Relaxed structures: ZrCd3

In ZrCd3, every Zr atom was replaced by Mg or Pd. Each began in the structure of ZrCd3, and the atoms and the lattice relaxed within its symmetry.

MgCd3 (Pm-3m), relaxed in PBEsol (VASP):
{"group": "Pm-3m", "cell": {"a": 4.349}, "sites": [["Cd", "3c", 0, 0.5, 0.5], ["Mg", "1a", 0, 0, 0]]}

PdCd3 (Pm-3m), held on the lattice of ZrCd3, relaxed in PBEsol (VASP):
{"group": "Pm-3m", "cell": {"a": 4.344}, "sites": [["Cd", "3c", 0, 0.5, 0.5], ["Pd", "1a", 0, 0, 0]]}
